Computed properties of Ta2MoSi (P42/mmc)

This crystal was built from V2MoSi (P42/mmc) by replacing V by Ta.

Method
r2SCAN: meta-GGA DFT (our DFT code), gave the structure
PBEsol: plane-wave DFT (our DFT code), relaxed for itself

Computing times, on virtual CPUs of a shared AMD EPYC server
Method | k-points | One run
r2SCAN (our DFT code) | 8×8×8 | 62 s on 1 CPU
PBEsol (our DFT code) | 8×8×8 | 42 s on 1 CPU
LAK (VASP) | 8×8×8 | not given
HSE06 (our DFT code) | 7×7×7 | 55 s on 6 CPUs
One run is the wall time to compute the 8-atom cell from scratch, at fixed geometry with those k-points, plus any analysis of its bands, orbitals and charges, which differs between methods.

The resistivity is only the part that phonons cause in a perfect, ordered crystal, by the Boltzmann equation with harmonic phonons and no thermal expansion. In tests, half of 74 compounds measured 1.1 to 2 times r2SCAN's value, or 1.2 to 2.1 times PBEsol's, in part from their defects. A quarter measured more, carbides often several times as much, and a few about a third less than was computed. Spin-orbit coupling is left out, and can matter with Ta: in tests with Ta, W, Re, Ir and Pt, leaving it out put the resistivity 4 to 36% low. The mean over directions is the inverse of the mean conductivity, and is near a polycrystal's value.

Structure
Tetragonal, P42/mmc (No. 131), with a = 5.033 Å, c = 5.001 Å
Si 2c (0, 1/2, 0)
Ta 4j (0.250, 0, 0)
Mo 2f (1/2, 1/2, 1/4)

Stability
At 0 K, r2SCAN finds no imaginary vibration in a supercell of 216 atoms.

Properties
Property | Method and value
Formation energy (eV/atom) | r2SCAN gives −0.358, PBEsol gives −0.375
Volume per atom (Å³) | r2SCAN gives 15.84, PBEsol gives 15.60
Resistivity from phonons at 300 K (mean over directions), in μΩ cm | r2SCAN gives 50.3, PBEsol gives 45.4
Bulk modulus (GPa) | PBEsol gives 231

It has no band gap in r2SCAN, and the states at the Fermi level are mainly Ta d and Mo d. It has none in HSE06 either.